Relaxed structures: Al2S2ClBr

In Al2S2ClBr, one S atom in 12 (site 2 of 2) was replaced by N, Se or Te. All runs used one cell of 36 atoms, in which the atoms and the lattice relaxed.

Al2S2ClBr (Cm), relaxed in r2SCAN+D3(BJ):
{"group": "Cm", "cell": {"a": 13.872, "b": 3.673, "c": 6.604, "beta": 116.89}, "sites": [["Al", "2a", 0.0042, 0, 0.0016], ["Al", "2a", 0.3523, 0, 0.0899], ["Br", "2a", 0.0644, 0, 0.7378], ["Cl", "2a", 0.2943, 0, 0.3333], ["S", "2a", 0.0393, 0.5, 0.2305], ["S", "2a", 0.3181, 0.5, 0.861]]}

Al2S2ClBr (Cm), relaxed in rVV10:
{"group": "Cm", "cell": {"a": 13.909, "b": 3.707, "c": 6.575, "beta": 117.49}, "sites": [["Al", "2a", 0.0055, 0, 0.0017], ["Al", "2a", 0.351, 0, 0.0903], ["Br", "2a", 0.0649, 0, 0.7317], ["Cl", "2a", 0.2936, 0, 0.3384], ["S", "2a", 0.0408, 0.5, 0.2349], ["S", "2a", 0.3168, 0.5, 0.8572]]}

Al2S2ClBr (Cm), relaxed in r2SCAN+rVV10:
{"group": "Cm", "cell": {"a": 13.85, "b": 3.674, "c": 6.595, "beta": 117.16}, "sites": [["Al", "2a", 0.0046, 0, 0.0021], ["Al", "2a", 0.352, 0, 0.0896], ["Br", "2a", 0.0642, 0, 0.7368], ["Cl", "2a", 0.2942, 0, 0.3338], ["S", "2a", 0.04, 0.5, 0.232], ["S", "2a", 0.3176, 0.5, 0.8597]]}

Al2S2ClBr (Cm), relaxed in HSE06+D3(BJ):
{"group": "Cm", "cell": {"a": 13.593, "b": 3.649, "c": 6.544, "beta": 117.7}, "sites": [["Al", "2a", 0.0073, 0, 0.0068], ["Al", "2a", 0.349, 0, 0.0847], ["Br", "2a", 0.066, 0, 0.738], ["Cl", "2a", 0.2927, 0, 0.3333], ["S", "2a", 0.0414, 0.5, 0.2379], ["S", "2a", 0.3162, 0.5, 0.8534]]}

N substituting for S (site 2 of 2) in Al2S2ClBr (Cm), 1 in 12, spin-polarized, relaxed in r2SCAN+D3(BJ):
36
Lattice="4.0762 5.4608 5.77 -4.0762 5.4608 -5.77 -9.5914 5.4608 6.2863" pbc="T T T"
Cl -3.07 3.629 -1.809
Cl -3.07 7.292 -1.809
Cl -9.91 9.071 -1.6
S -6.748 7.277 -1.123
Al -4.556 7.286 -0.326
Al -0.049 3.611 0.007
Al -0.049 7.31 0.007
Al -6.945 9.104 0.222
N -11.732 10.922 0.631
S -4.738 5.461 1.031
S -4.768 9.109 1.034
Br -1.613 3.634 1.627
Br -1.613 7.287 1.627
Br -1.42 10.922 1.691
Br -8.535 9.138 1.825
Cl 0.994 5.461 3.973
Cl -5.834 7.312 4.17
Cl -5.839 10.922 4.24
S -2.689 5.461 4.628
S -2.672 9.106 4.647
S -9.492 7.285 4.898
S -9.492 14.559 4.898
S -9.456 10.922 4.969
Al -0.509 5.461 5.431
Al -0.48 9.097 5.444
Al -7.263 7.173 5.712
Al -7.263 14.671 5.712
Al -7.274 10.922 5.773
Al -2.869 7.278 5.992
Al -2.838 10.922 6.015
Al -9.571 5.461 6.261
S -0.692 7.273 6.804
S -7.472 9.027 7.078
S -7.472 12.817 7.078
Br -4.459 7.244 7.595
Br -4.373 10.922 7.66

N substituting for S (site 2 of 2) in Al2S2ClBr (Cm), 1 in 12, spin-polarized, relaxed in rVV10:
36
Lattice="4.0646 5.5067 5.698 -4.0646 5.5067 -5.698 -9.6478 5.5067 6.2669" pbc="T T T"
Cl -3.052 3.661 -1.807
Cl -3.052 7.353 -1.807
Cl -9.919 9.135 -1.579
S -6.767 7.337 -1.105
Al -4.546 7.346 -0.299
Al -0.068 3.641 0.006
Al -0.068 7.373 0.006
Al -11.339 9.309 0.001
Al -6.982 9.18 0.249
N -11.763 11.013 0.682
S -4.75 5.507 1.072
S -4.779 9.188 1.07
Br -1.646 3.666 1.657
Br -1.646 7.347 1.657
Br -1.461 11.013 1.703
Br -8.596 9.22 1.876
Cl 0.992 5.507 3.892
Cl -5.854 7.385 4.119
Cl -5.864 11.013 4.183
S -2.726 5.507 4.57
S -2.702 9.183 4.593
S -9.559 7.348 4.867
S -9.52 11.013 4.934
S -9.559 14.679 4.867
Al -0.515 5.507 5.376
Al -0.481 9.174 5.399
Al -7.275 7.211 5.699
Al -7.309 11.013 5.74
Al -2.917 7.34 5.947
Al -2.887 11.013 5.974
Al -9.619 5.507 6.248
S -0.715 7.332 6.768
S -7.522 9.101 7.063
S -7.522 12.925 7.063
Br -4.531 7.3 7.574
Br -4.442 11.013 7.641

N substituting for S (site 2 of 2) in Al2S2ClBr (Cm), 1 in 12, spin-polarized, relaxed in r2SCAN+rVV10:
36
Lattice="4.063 5.4615 5.7505 -4.063 5.4615 -5.7505 -9.5908 5.4615 6.2865" pbc="T T T"
Cl -3.061 3.629 -1.797
Cl -3.061 7.294 -1.797
Cl -9.896 9.068 -1.59
S -6.737 7.277 -1.111
Al -4.544 7.286 -0.308
Al -0.055 3.611 0.003
Al -0.055 7.312 0.003
Al -6.938 9.106 0.232
N -11.72 10.923 0.641
S -4.762 9.113 1.048
S -4.732 5.461 1.051
Br -1.614 3.634 1.632
Br -1.614 7.289 1.632
Br -1.417 10.923 1.694
Br -8.531 9.14 1.837
Cl 0.989 5.462 3.961
Cl -5.833 7.316 4.16
Cl -5.84 10.923 4.234
S -2.696 5.461 4.616
S -2.674 9.108 4.64
S -9.496 7.286 4.89
S -9.496 14.56 4.89
S -9.46 10.923 4.964
Al -0.515 5.461 5.42
Al -0.481 9.098 5.442
Al -7.262 7.174 5.704
Al -7.262 14.672 5.704
Al -7.276 10.923 5.769
Al -2.875 7.279 5.983
Al -2.846 10.923 6.009
Al -9.574 5.461 6.254
S -0.699 7.272 6.799
S -7.475 9.027 7.076
S -7.475 12.819 7.076
Br -4.468 7.244 7.587
Br -4.382 10.923 7.656

Se substituting for S (site 2 of 2) in Al2S2ClBr (Cm), 1 in 12, relaxed in r2SCAN+D3(BJ):
36
Lattice="4.1707 5.5241 5.7616 -4.1707 5.5241 -5.7616 -9.7483 5.5241 6.2311" pbc="T T T"
Cl -3.175 3.678 -1.855
Cl -3.175 7.371 -1.855
Cl -10.131 9.196 -1.633
S -6.857 7.365 -1.123
Al -4.656 7.365 -0.37
Al -0.054 3.686 -0.018
Al -0.054 7.363 -0.018
Al -0.078 11.048 0.006
Al -7.001 9.206 0.228
S -4.817 5.524 0.981
S -4.813 9.207 0.977
Se -11.728 11.048 1.372
Br -1.62 3.683 1.594
Br -1.62 7.366 1.594
Br -1.687 11.048 1.58
Br -8.561 9.194 1.844
Cl 0.991 5.524 3.89
Cl -5.96 7.376 4.129
Cl -5.964 11.048 4.118
S -2.685 5.524 4.641
S -2.686 9.207 4.639
S -9.652 7.359 4.872
S -9.663 11.048 4.855
S -9.652 14.738 4.872
Al -0.477 5.524 5.388
Al -0.485 9.207 5.391
Al -7.444 7.389 5.612
Al -7.455 11.048 5.592
Al -7.444 14.707 5.612
Al -2.83 7.366 5.99
Al -2.836 11.048 5.991
S -0.642 7.365 6.739
S -7.611 9.228 6.958
S -7.611 12.869 6.958
Br -4.39 7.378 7.606
Br -4.415 11.048 7.589

Se substituting for S (site 2 of 2) in Al2S2ClBr (Cm), 1 in 12, relaxed in rVV10:
36
Lattice="4.1604 5.5757 5.69 -4.1604 5.5757 -5.69 -9.7993 5.5757 6.208" pbc="T T T"
Cl -3.155 3.708 -1.857
Cl -3.155 7.443 -1.857
S -6.882 7.434 -1.112
Al -4.653 7.434 -0.355
Al -0.07 3.719 -0.016
Al -0.07 7.432 -0.016
Al -0.096 11.151 0.01
Al -7.04 9.292 0.253
S -4.828 5.576 1.009
S -4.825 9.293 1.006
Se -11.753 11.151 1.439
Br -1.655 3.717 1.621
Br -1.655 7.434 1.621
Br -1.722 11.151 1.61
Br -8.613 9.277 1.898
Cl 1.003 5.576 3.817
Cl -5.965 3.705 4.08
Cl -5.965 7.447 4.08
Cl -5.97 11.151 4.073
S -2.721 5.576 4.58
S -2.722 9.294 4.578
S -9.706 7.428 4.837
S -9.716 11.151 4.821
S -9.706 14.875 4.837
Al -0.483 5.576 5.331
Al -0.492 9.293 5.335
Al -7.467 7.46 5.58
Al -7.478 11.151 5.564
Al -7.467 14.843 5.58
Al -2.88 7.435 5.943
Al -2.886 11.151 5.944
S -0.664 7.434 6.696
S -7.65 9.314 6.942
S -7.65 12.989 6.942
Br -4.452 7.45 7.588
Br -4.479 11.151 7.571

Se substituting for S (site 2 of 2) in Al2S2ClBr (Cm), 1 in 12, relaxed in r2SCAN+rVV10:
36
Lattice="4.1516 5.5253 5.7272 -4.1516 5.5253 -5.7272 -9.7548 5.5253 6.231" pbc="T T T"
Cl -3.168 3.678 -1.845
Cl -3.168 7.373 -1.845
Cl -10.114 9.198 -1.603
S -6.854 7.367 -1.11
Al -4.65 7.367 -0.359
Al -0.055 3.686 -0.018
Al -0.055 7.364 -0.018
Al -0.08 11.051 0.006
Al -6.998 9.208 0.244
S -4.811 5.525 0.995
S -4.808 9.209 0.992
Se -11.715 11.051 1.405
Br -1.622 3.683 1.597
Br -1.622 7.367 1.597
Br -1.686 11.051 1.585
Br -8.555 9.196 1.866
Cl 0.981 5.525 3.867
Cl -5.963 7.378 4.124
Cl -5.966 11.051 4.115
S -2.701 5.525 4.62
S -2.703 9.209 4.617
S -9.66 7.361 4.869
S -9.67 11.051 4.853
S -9.66 14.74 4.869
Al -0.49 5.525 5.366
Al -0.499 9.209 5.368
Al -7.449 7.391 5.609
Al -7.459 11.051 5.591
Al -7.449 14.71 5.609
Al -2.846 7.368 5.971
Al -2.853 11.051 5.971
S -0.656 7.367 6.719
S -7.617 9.229 6.959
S -7.617 12.872 6.959
Br -4.404 7.38 7.593
Br -4.428 11.051 7.577

Se substituting for S (site 2 of 2) in Al2S2ClBr (Cm), 1 in 12, relaxed in HSE06+D3(BJ):
36
Lattice="4.0326 5.4849 5.6227 -4.0326 5.4849 -5.6227 -9.6161 5.4849 6.2188" pbc="T T T"
Cl -3.076 3.649 -1.8
Cl -3.076 7.321 -1.8
Cl -9.89 9.133 -1.508
S -6.724 7.312 -1.08
Al -4.537 7.313 -0.298
Al -0.076 3.659 -0.038
Al -0.076 7.311 -0.038
Al -6.89 9.141 0.268
S -4.721 9.14 1.048
S -4.723 5.485 1.051
Se -11.507 10.97 1.505
Br -1.624 3.656 1.585
Br -1.624 7.314 1.585
Br -1.689 10.97 1.571
Br -8.425 9.127 1.902
Cl 0.956 5.485 3.808
Cl -5.857 7.321 4.115
Cl -5.861 10.97 4.106
S -2.687 5.485 4.545
S -2.691 9.142 4.543
S -9.522 7.309 4.838
S -9.528 10.97 4.827
S -9.522 14.631 4.838
Al -0.491 5.485 5.324
Al -0.504 9.142 5.324
Al 3.928 5.485 5.602
Al -7.327 7.336 5.608
Al -7.334 10.97 5.595
Al -7.327 14.604 5.608
Al -2.857 7.313 5.891
Al -2.864 10.97 5.893
S -0.688 7.314 6.671
S -7.519 9.16 6.957
S -7.519 12.78 6.957
Br -4.393 7.328 7.524
Br -4.419 10.97 7.509

Te substituting for S (site 2 of 2) in Al2S2ClBr (Cm), 1 in 12, relaxed in r2SCAN+D3(BJ):
36
Lattice="4.2197 5.5496 5.7995 -4.2197 5.5496 -5.7995 -9.8398 5.5496 6.2554" pbc="T T T"
Cl -3.226 3.677 -1.834
Cl -3.226 7.422 -1.834
Cl -10.248 9.214 -1.672
S -6.912 7.397 -1.12
Al -4.717 7.399 -0.36
Al -0.048 3.704 -0.029
Al -0.048 7.395 -0.029
Al -0.113 11.099 0.01
Al -7.046 9.25 0.226
S -4.873 5.55 0.984
S -4.861 9.253 0.971
Br -1.787 11.099 1.526
Br -1.61 3.697 1.59
Br -1.61 7.403 1.59
Te -11.777 11.099 1.571
Br -8.592 9.215 1.853
Cl 0.974 5.55 3.899
Cl -6.029 7.434 4.127
Cl -6.042 11.099 4.116
S -2.691 5.55 4.681
S -2.692 9.252 4.68
S -9.745 7.392 4.888
S -9.768 11.099 4.867
S -9.745 14.806 4.888
Al -0.473 5.55 5.417
Al -0.498 9.25 5.439
Al -7.525 7.461 5.601
Al -7.549 11.099 5.573
Al -7.525 14.737 5.601
Al -2.827 7.399 6.025
Al -2.846 11.099 6.031
S -0.642 7.395 6.77
S -7.69 9.298 6.95
S -7.69 12.9 6.95
Br -4.447 11.099 7.607
Br -4.372 7.433 7.653

Te substituting for S (site 2 of 2) in Al2S2ClBr (Cm), 1 in 12, relaxed in rVV10:
36
Lattice="4.2284 5.6012 5.7664 -4.2284 5.6012 -5.7664 -9.8438 5.6012 6.2079" pbc="T T T"
Cl -3.196 3.698 -1.857
Cl -3.196 7.504 -1.857
S -6.925 7.466 -1.137
Al -4.704 7.469 -0.368
Al -0.068 3.738 -0.025
Al -0.068 7.464 -0.025
Al -0.136 11.202 0.017
Al -7.074 9.335 0.224
S -4.875 5.601 0.987
S -4.864 9.339 0.979
Br -1.646 3.732 1.62
Br -1.646 7.47 1.62
Te -11.778 11.202 1.571
Br -1.821 11.202 1.566
Br -8.632 9.293 1.88
Cl 1.017 5.601 3.845
Cl -6.003 11.202 4.049
Cl -5.987 3.697 4.057
Cl -5.987 7.505 4.057
S -2.694 5.601 4.635
S -2.697 9.337 4.63
S -9.759 7.461 4.831
S -9.779 11.202 4.811
S -9.759 14.944 4.831
Al -0.446 5.601 5.381
Al -0.475 9.334 5.399
Al -7.506 7.53 5.542
Al -7.531 11.202 5.518
Al -7.506 14.875 5.542
Al -2.846 7.468 5.99
Al -2.867 11.202 5.994
S -0.636 7.465 6.745
S -7.686 9.384 6.905
S -7.686 13.021 6.905
Br -4.404 7.51 7.647
Br -4.484 11.202 7.596

Te substituting for S (site 2 of 2) in Al2S2ClBr (Cm), 1 in 12, relaxed in r2SCAN+rVV10:
36
Lattice="4.215 5.5499 5.7964 -4.215 5.5499 -5.7964 -9.8199 5.5499 6.2456" pbc="T T T"
Cl -3.215 3.676 -1.838
Cl -3.215 7.424 -1.838
Cl -10.223 9.216 -1.682
S -6.902 7.398 -1.123
Al -4.706 7.4 -0.362
Al -0.052 3.705 -0.03
Al -0.052 7.395 -0.03
Al -0.118 11.1 0.009
Al -7.037 9.25 0.225
S -4.862 5.55 0.984
S -4.851 9.253 0.973
Br -1.787 11.1 1.533
Br -1.611 3.697 1.594
Br -1.611 7.403 1.594
Te -11.755 11.1 1.564
Br -8.582 9.215 1.856
Cl 0.983 5.55 3.894
Cl -6.008 7.434 4.114
Cl -6.021 11.1 4.102
S -2.685 5.55 4.676
S -2.687 9.252 4.674
S -9.73 7.392 4.876
S -9.753 11.1 4.853
S -9.73 14.808 4.876
Al -0.464 5.55 5.415
Al -0.491 9.25 5.434
Al -7.507 7.46 5.588
Al -7.532 11.1 5.558
Al -7.507 14.739 5.588
Al -2.822 7.4 6.022
Al -2.842 11.1 6.026
S -0.636 7.396 6.769
S -7.673 9.299 6.938
S -7.673 12.901 6.938
Br -4.443 11.1 7.605
Br -4.367 7.435 7.653

Te substituting for S (site 2 of 2) in Al2S2ClBr (Cm), 1 in 12, relaxed in HSE06+D3(BJ):
36
Lattice="4.1062 5.5083 5.7061 -4.1062 5.5083 -5.7061 -9.6632 5.5083 6.2187" pbc="T T T"
Cl -3.12 3.641 -1.806
Cl -3.12 7.376 -1.806
S -6.768 7.343 -1.101
Al -4.588 7.345 -0.313
Al -0.076 3.676 -0.049
Al -0.076 7.34 -0.049
Al -6.922 9.181 0.245
S -4.766 5.508 1.028
S -4.757 9.177 1.027
Br -1.793 11.017 1.521
Br -1.614 3.669 1.584
Br -1.614 7.348 1.584
Te -11.556 11.017 1.624
Br -8.451 9.142 1.879
Cl 0.975 5.508 3.845
Cl -5.882 3.647 4.096
Cl -5.882 7.37 4.096
Cl -5.897 11.017 4.079
S -2.646 5.508 4.614
S -2.662 9.182 4.605
S -9.584 7.34 4.827
S -9.6 11.017 4.814
S -9.584 14.694 4.827
Al -0.439 5.508 5.394
Al -0.481 9.18 5.393
Al -7.394 11.017 5.54
Al -7.377 7.4 5.564
Al -7.377 14.633 5.564
Al 3.955 5.508 5.681
Al -2.815 7.344 5.951
Al -2.836 11.017 5.953
S -0.651 7.347 6.733
S -7.557 9.225 6.914
S -7.557 12.808 6.914
Br -4.419 11.017 7.539
Br -4.345 7.382 7.585
